Relaxed structures: Y5Zr3N8

One point defect at a time was put into Y5Zr3N8: N vacancy (next to 4 Y and 2 Zr); Y vacancy (site 2 of 3). The perfect cell has 32 atoms. Its lattice was held, and the atoms relaxed.

Y5Zr3N8 (R-3m), relaxed in r2SCAN+D3(BJ)-ATM:
{"group": "R-3m", "cell": {"a": 6.703, "c": 16.517}, "sites": [["N", "6c", 0, 0, 0.2561], ["N", "18h", 0.0095, 0.5048, 0.2548], ["Y", "3a", 0, 0, 0], ["Y", "3b", 0, 0, 0.5], ["Y", "9d", 0, 0.5, 0.5], ["Zr", "9e", 0, 0.5, 0]]}

A neutral N vacancy (next to 4 Y and 2 Zr) in Y5Zr3N8 (R-3m), 32-atom cell, relaxed in r2SCAN:
31
Lattice="-6.7185 0 0 3.3592 -5.8184 0 3.3592 -1.9395 11.0354" pbc="T T T"
Zr -5.037 -2.817 0.051
Zr -3.438 -0.047 0.051
N -0.007 -3.875 1.283
N -3.377 -3.816 1.302
N -5.017 -0.982 1.299
N -1.743 -0.986 1.302
Y 1.67 -4.843 2.743
Y -1.688 -4.839 2.759
Y -3.356 -1.941 2.774
Y -0.012 -1.937 2.759
N 0.002 -5.874 4.22
N 3.358 -5.818 4.24
N -1.725 -2.883 4.215
N 1.729 -2.883 4.22
Zr -3.348 -3.88 5.517
Y 0.001 -3.879 5.508
Zr -5.031 -0.974 5.523
Zr -1.673 -0.979 5.517
N -1.719 -4.888 6.811
N 1.745 -4.886 6.837
N -3.35 -1.945 6.781
N 0.015 -1.886 6.811
Y 0.057 -5.798 8.233
Y 1.69 -2.969 8.233
Y 3.372 -5.826 8.269
Y -1.667 -2.916 8.295
N 1.731 -6.759 9.74
N 3.36 -3.938 9.74
N 0.008 -3.884 9.755
Y 6.705 -7.75 11.029
Zr 1.676 -4.846 11.012

A neutral N vacancy (next to 4 Y and 2 Zr) in Y5Zr3N8 (R-3m), 32-atom cell, relaxed in PBEsol:
31
Lattice="-6.6653 0 0 3.3327 -5.7724 0 3.3327 -1.9241 10.9518" pbc="T T T"
Zr -4.998 -2.797 0.053
Zr -3.409 -0.045 0.053
N -3.351 -3.786 1.29
N -0.002 -3.847 1.266
N -4.977 -0.975 1.283
N -1.729 -0.977 1.29
Y -1.675 -4.8 2.741
Y 1.658 -4.805 2.725
Y -0.013 -1.922 2.741
Y -3.33 -1.926 2.753
N 0.002 -5.828 4.188
N 3.332 -5.772 4.208
N -1.711 -2.86 4.184
N 1.715 -2.86 4.188
Zr -3.321 -3.849 5.473
Y 0.001 -3.849 5.466
Zr -4.991 -0.967 5.479
Zr -1.66 -0.972 5.473
N -3.325 -1.929 6.734
N -1.705 -4.849 6.762
N 1.73 -4.847 6.792
N 0.014 -1.871 6.762
Y 0.056 -5.753 8.169
Y 3.343 -5.779 8.203
Y -1.654 -2.893 8.229
Y 1.677 -2.944 8.169
N 1.717 -6.707 9.664
N 0.006 -3.852 9.681
N 3.335 -3.906 9.664
Y 6.655 -7.69 10.948
Zr 1.662 -4.808 10.93

A neutral N vacancy (next to 4 Y and 2 Zr) in Y5Zr3N8 (R-3m), 32-atom cell, relaxed in r2SCAN+D3(BJ)-ATM:
31
Lattice="-6.7033 0 0 3.3516 -5.8052 0 3.3516 -1.9351 11.0112" pbc="T T T"
Zr -5.026 -2.813 0.05
Zr -3.429 -0.046 0.05
N -0.007 -3.866 1.28
N -3.369 -3.808 1.3
N -5.007 -0.98 1.297
N -1.738 -0.984 1.3
Y 1.667 -4.832 2.738
Y -1.684 -4.828 2.753
Y -3.349 -1.937 2.767
Y -0.012 -1.933 2.753
N 0.002 -5.861 4.21
N 3.351 -5.805 4.23
N -1.721 -2.877 4.206
N 1.725 -2.876 4.21
Zr -3.34 -3.872 5.505
Y 0.001 -3.871 5.496
Zr -5.02 -0.972 5.511
Zr -1.669 -0.977 5.505
N -1.715 -4.877 6.796
N 1.741 -4.875 6.823
N -3.342 -1.941 6.767
N 0.014 -1.882 6.796
Y 0.056 -5.785 8.216
Y 1.686 -2.961 8.216
Y 3.366 -5.814 8.252
Y -1.663 -2.91 8.276
N 1.727 -6.744 9.718
N 0.008 -3.875 9.732
N 3.352 -3.929 9.718
Y 6.689 -7.732 11.004
Zr 1.672 -4.835 10.989

A neutral Y vacancy (site 2 of 3) in Y5Zr3N8 (R-3m), 32-atom cell, relaxed in r2SCAN:
{"group": "R-3m", "cell": {"a": 6.718, "c": 33.106}, "sites": [["N", "6c", 0, 0, 0.1212], ["N", "6c", 0, 0, 0.3771], ["N", "18h", 0.0016, 0.5008, 0.6198], ["N", "18h", 0.0092, 0.5046, 0.1235], ["Y", "3b", 0, 0, 0.5], ["Y", "6c", 0, 0, 0.2489], ["Y", "9d", 0, 0.5, 0.5], ["Y", "9e", 0, 0.5, 0], ["Zr", "18h", 0.0099, 0.505, 0.7476]]}

A neutral Y vacancy (site 2 of 3) in Y5Zr3N8 (R-3m), 32-atom cell, relaxed in PBEsol:
{"group": "R-3m", "cell": {"a": 6.665, "c": 32.855}, "sites": [["N", "6c", 0, 0, 0.1213], ["N", "6c", 0, 0, 0.3772], ["N", "18h", 0.002, 0.501, 0.62], ["N", "18h", 0.0095, 0.5047, 0.1234], ["Y", "3b", 0, 0, 0.5], ["Y", "6c", 0, 0, 0.2491], ["Y", "9d", 0, 0.5, 0.5], ["Y", "9e", 0, 0.5, 0], ["Zr", "18h", 0.009, 0.5045, 0.7478]]}

A neutral Y vacancy (site 2 of 3) in Y5Zr3N8 (R-3m), 32-atom cell, relaxed in r2SCAN+D3(BJ)-ATM:
{"group": "R-3m", "cell": {"a": 6.703, "c": 33.034}, "sites": [["N", "6c", 0, 0, 0.1213], ["N", "6c", 0, 0, 0.3771], ["N", "18h", 0.0017, 0.5008, 0.6199], ["N", "18h", 0.0093, 0.5046, 0.1235], ["Y", "3b", 0, 0, 0.5], ["Y", "6c", 0, 0, 0.249], ["Y", "9d", 0, 0.5, 0.5], ["Y", "9e", 0, 0.5, 0], ["Zr", "18h", 0.0097, 0.5049, 0.7476]]}
